Relaxed structures: TiW6

In TiW6, one Ti atom in 4 was replaced by Sc, Hf or Ta. All runs used one cell of 28 atoms, in which the atoms and the lattice relaxed.

TiW6 (R-3m), relaxed in PBEsol:
{"group": "R-3m", "cell": {"a": 4.45, "c": 19.084}, "sites": [["Ti", "3a", 0, 0, 0], ["W", "6c", 0, 0, 0.144], ["W", "6c", 0, 0, 0.285], ["W", "6c", 0, 0, 0.4273]]}

TiW6 (R-3m), relaxed in HSE06:
{"group": "R-3m", "cell": {"a": 4.454, "c": 19.226}, "sites": [["Ti", "3a", 0, 0, 0], ["W", "6c", 0, 0, 0.1444], ["W", "6c", 0, 0, 0.2846], ["W", "6c", 0, 0, 0.427]]}

TiW6 (R-3m), relaxed in HSE03:
{"group": "R-3m", "cell": {"a": 4.46, "c": 19.194}, "sites": [["Ti", "3a", 0, 0, 0], ["W", "6c", 0, 0, 0.1443], ["W", "6c", 0, 0, 0.2847], ["W", "6c", 0, 0, 0.4271]]}

Sc substituting for Ti in TiW6 (R-3m), 1 in 4, relaxed in r2SCAN:
{"group": "R-3m", "cell": {"a": 8.957, "c": 19.268}, "sites": [["Sc", "3a", 0, 0, 0], ["Ti", "9e", 0, 0.5, 0], ["W", "6c", 0, 0, 0.1458], ["W", "6c", 0, 0, 0.2843], ["W", "6c", 0, 0, 0.4273], ["W", "18h", 0.0001, 0.5001, 0.8555], ["W", "18h", 0.0002, 0.5001, 0.4271], ["W", "18h", 0.0038, 0.5019, 0.2842]]}

Sc substituting for Ti in TiW6 (R-3m), 1 in 4, relaxed in PBEsol:
{"group": "R-3m", "cell": {"a": 8.912, "c": 19.166}, "sites": [["Sc", "3a", 0, 0, 0], ["Ti", "9e", 0, 0.5, 0], ["W", "6c", 0, 0, 0.1455], ["W", "6c", 0, 0, 0.2846], ["W", "6c", 0, 0, 0.4274], ["W", "18h", 0.0001, 0.5001, 0.4272], ["W", "18h", 0.0002, 0.5001, 0.8558], ["W", "18h", 0.0036, 0.5018, 0.2844]]}

Sc substituting for Ti in TiW6 (R-3m), 1 in 4, relaxed in HSE06:
{"group": "R-3m", "cell": {"a": 8.93, "c": 19.272}, "sites": [["Sc", "3a", 0, 0, 0], ["Ti", "9e", 0, 0.5, 0], ["W", "6c", 0, 0, 0.1459], ["W", "6c", 0, 0, 0.2841], ["W", "6c", 0, 0, 0.4272], ["W", "18h", 0.0001, 0.5001, 0.8553], ["W", "18h", 0.0002, 0.5001, 0.427], ["W", "18h", 0.0042, 0.5021, 0.284]]}

Hf substituting for Ti in TiW6 (R-3m), 1 in 4, relaxed in r2SCAN:
{"group": "R-3m", "cell": {"a": 8.968, "c": 19.26}, "sites": [["Hf", "3a", 0, 0, 0], ["Ti", "9e", 0, 0.5, 0], ["W", "6c", 0, 0, 0.1457], ["W", "6c", 0, 0, 0.2847], ["W", "6c", 0, 0, 0.4274], ["W", "18h", 0.0001, 0.5, 0.1442], ["W", "18h", 0.0011, 0.5006, 0.4274], ["W", "18h", 0.0036, 0.5018, 0.2842]]}

Hf substituting for Ti in TiW6 (R-3m), 1 in 4, relaxed in PBEsol:
{"group": "R-3m", "cell": {"a": 8.927, "c": 19.152}, "sites": [["Hf", "3a", 0, 0, 0], ["Ti", "9e", 0, 0.5, 0], ["W", "6c", 0, 0, 0.1455], ["W", "6c", 0, 0, 0.2849], ["W", "6c", 0, 0, 0.4275], ["W", "18h", 0.0001, 0.5, 0.144], ["W", "18h", 0.0011, 0.5005, 0.4275], ["W", "18h", 0.0036, 0.5018, 0.2844]]}

Hf substituting for Ti in TiW6 (R-3m), 1 in 4, relaxed in HSE06:
{"group": "R-3m", "cell": {"a": 8.933, "c": 19.315}, "sites": [["Hf", "3a", 0, 0, 0], ["Ti", "9e", 0, 0.5, 0], ["W", "6c", 0, 0, 0.1458], ["W", "6c", 0, 0, 0.2844], ["W", "6c", 0, 0, 0.4272], ["W", "18h", 0, 0.5, 0.1445], ["W", "18h", 0.0012, 0.5006, 0.4272], ["W", "18h", 0.0039, 0.502, 0.284]]}

Ta substituting for Ti in TiW6 (R-3m), 1 in 4, relaxed in r2SCAN:
{"group": "R-3m", "cell": {"a": 8.957, "c": 19.22}, "sites": [["Ta", "3a", 0, 0, 0], ["Ti", "9e", 0, 0.5, 0], ["W", "6c", 0, 0, 0.1444], ["W", "6c", 0, 0, 0.2851], ["W", "6c", 0, 0, 0.4272], ["W", "18h", 0.0002, 0.5001, 0.144], ["W", "18h", 0.0007, 0.5003, 0.2845], ["W", "18h", 0.0012, 0.5006, 0.4275]]}

Ta substituting for Ti in TiW6 (R-3m), 1 in 4, relaxed in PBEsol:
{"group": "R-3m", "cell": {"a": 8.917, "c": 19.106}, "sites": [["Ta", "3a", 0, 0, 0], ["Ti", "9e", 0, 0.5, 0], ["W", "6c", 0, 0, 0.1443], ["W", "6c", 0, 0, 0.2854], ["W", "6c", 0, 0, 0.4274], ["W", "18h", 0.0002, 0.5001, 0.1437], ["W", "18h", 0.0009, 0.5005, 0.2847], ["W", "18h", 0.0011, 0.5006, 0.4276]]}

Ta substituting for Ti in TiW6 (R-3m), 1 in 4, relaxed in HSE06:
{"group": "R-3m", "cell": {"a": 8.925, "c": 19.261}, "sites": [["Ta", "3a", 0, 0, 0], ["Ti", "9e", 0, 0.5, 0], ["W", "6c", 0, 0, 0.1446], ["W", "6c", 0, 0, 0.2848], ["W", "6c", 0, 0, 0.427], ["W", "18h", 0.0002, 0.5001, 0.1442], ["W", "18h", 0.0009, 0.5004, 0.2844], ["W", "18h", 0.0013, 0.5006, 0.4274]]}

Ta substituting for Ti in TiW6 (R-3m), 1 in 4, relaxed in HSE03:
{"group": "R-3m", "cell": {"a": 8.937, "c": 19.228}, "sites": [["Ta", "3a", 0, 0, 0], ["Ti", "9e", 0, 0.5, 0], ["W", "6c", 0, 0, 0.1445], ["W", "6c", 0, 0, 0.2849], ["W", "6c", 0, 0, 0.4271], ["W", "18h", 0.0002, 0.5001, 0.1441], ["W", "18h", 0.0008, 0.5004, 0.2845], ["W", "18h", 0.0013, 0.5006, 0.4274]]}
